Relaxed structures: MnNi2SnS6

Biaxial strain was applied to MnNi2SnS6 in the (001) plane. Positive strain is tensile. Indices refer to the conventional cell of the ordered crystal (Cm). The atoms and the rest of the lattice relaxed, so that the only stress is the imposed one.

MnNi2SnS6 (Cm), -1.5% biaxial strain in the (001) plane, relaxed in rev-vdW-DF2 (VASP):
{"group": "Cm", "cell": {"a": 6.105, "b": 10.428, "c": 5.859, "beta": 116.55}, "sites": [["Mn", "2a", 0.3553, 0.5, 0.6917], ["Ni", "4b", 0.0006, 0.3339, 0.001], ["S", "2a", 0.2231, 0.5, 0.2853], ["S", "2a", 0.24, 0, 0.7525], ["S", "4b", 0.2179, 0.3335, 0.7702], ["S", "4b", 0.3169, 0.2105, 0.251], ["Sn", "2a", 0.1109, 0, 0.2261]]}

MnNi2SnS6 (Cm), +1.5% biaxial strain in the (001) plane, relaxed in rev-vdW-DF2 (VASP):
{"group": "Cm", "cell": {"a": 6.291, "b": 10.745, "c": 5.794, "beta": 117.94}, "sites": [["Mn", "2a", 0.1462, 0, 0.3065], ["Ni", "4b", 0.4986, 0.1661, 0.9998], ["S", "2a", 0.264, 0.5, 0.2419], ["S", "2a", 0.2744, 0, 0.7202], ["S", "4b", 0.1837, 0.291, 0.7535], ["S", "4b", 0.2843, 0.1617, 0.2311], ["Sn", "2a", 0.3821, 0.5, 0.7624]]}

MnNi2SnS6 (Cm), +3% biaxial strain in the (001) plane, relaxed in rev-vdW-DF2 (VASP):
{"group": "Cm", "cell": {"a": 6.384, "b": 10.904, "c": 5.768, "beta": 118.51}, "sites": [["Mn", "2a", 0.3533, 0.5, 0.6948], ["Ni", "4b", 0.0028, 0.3347, 0.0011], ["S", "2a", 0.2274, 0.5, 0.2781], ["S", "2a", 0.2349, 0, 0.7609], ["S", "4b", 0.2137, 0.341, 0.7678], ["S", "4b", 0.3158, 0.2081, 0.2442], ["Sn", "2a", 0.1198, 0, 0.2401]]}

MnNi2SnS6 (Cm), +3% biaxial strain in the (001) plane, other dimensions held, relaxed in rev-vdW-DF2 (VASP):
{"group": "Cm", "cell": {"a": 6.384, "b": 10.904, "c": 5.862, "beta": 117.99}, "sites": [["Mn", "2a", 0.354, 0.5, 0.6944], ["Ni", "4b", 0.0038, 0.3361, 0.002], ["S", "2a", 0.2299, 0.5, 0.2841], ["S", "2a", 0.2372, 0, 0.7617], ["S", "4b", 0.2136, 0.3425, 0.7702], ["S", "4b", 0.3128, 0.2079, 0.2378], ["Sn", "2a", 0.1185, 0, 0.2397]]}
